Rb2MoOCl5 (I4mm)

Rb2MoOCl5 was built from K2MoOCl5 (I4mm) by replacing K by Rb.

We optimised the atoms and lattice with plane-wave HSE06 in VASP, keeping the symmetry. For comparison we relaxed it with r2SCAN (VASP) and the machine-learned potential PET-OMat-S.

Computing times, on virtual CPUs of a shared AMD EPYC server
Method | k-points | One run
HSE06 (VASP) | 3×3×3 | 9.4 min on 16 CPUs
r2SCAN (VASP) | 5×5×5 | 4.9 min on 4 CPUs
LAK (VASP) | 5×5×5 | 9 min on 2 CPUs
HLE17 (VASP) | 5×5×5 | 9 min on 2 CPUs
PET-OMat-S | n/a | under 1 s on 1 CPU
One run is the wall time to compute the 9-atom cell from scratch, at fixed geometry with those k-points, plus any analysis of its bands, orbitals and charges, which differs between methods. Semilocal runs correct the energies, forces and stresses of HSE06 (VASP) for a coarse k-mesh, and a single run's time leaves them out.

The HSE06 k-mesh is coarse, which can put its gap about 0.05 eV off. Bulk Rb2MoOCl5 was computed with parallel spins. At its relaxed geometry under PBEsol, one antiparallel start ends within 15 meV per magnetic atom, so the true order is left open.

Property | HSE06 | r2SCAN | PET-OMat-S
Band gap (eV) | 2.66 | 1.43 | n/a
Formation energy (eV/atom) | −1.686 | −1.841 | n/a
Spin moment per atom (μB) | 0.11 | 0.11 | n/a
Volume per atom (Å³) | 28.75 | 27.31 | 29.73
Harmonic-mean hole mass (m_e) | n/a | 2.36 | n/a

PBEsol in the program VASP disagrees on the band gap, giving 0.51 eV. Local-orbital optB88-vdW in the program SIESTA disagrees on the band gap, giving 0.60 eV. PBEsol+DMFT in the program w2dynamics has no result, as its self-consistent loop didn't settle.

At 0 K, PET-OMat-S finds a vibration that is very soft or unstable.

The crystal is tetragonal (I4mm). Its primitive cell in extended XYZ format, in Å:
9
Lattice="-3.6036 4.981 -3.6036 3.6036 4.981 3.6036 3.6036 -4.981 -3.6036" pbc="T T T"
O 0 9.315 0
Cl 0 5.111 0
Cl -1.688 7.437 -1.688
Cl 1.688 7.437 -1.688
Cl 1.688 7.437 1.688
Cl 1.916 2.456 -1.916
Rb 3.604 4.97 0
Rb 0 4.97 -3.604
Mo 0 7.648 0

Mo has 5 Cl at 2.40 to 2.54 and 1 O at 1.67 Å.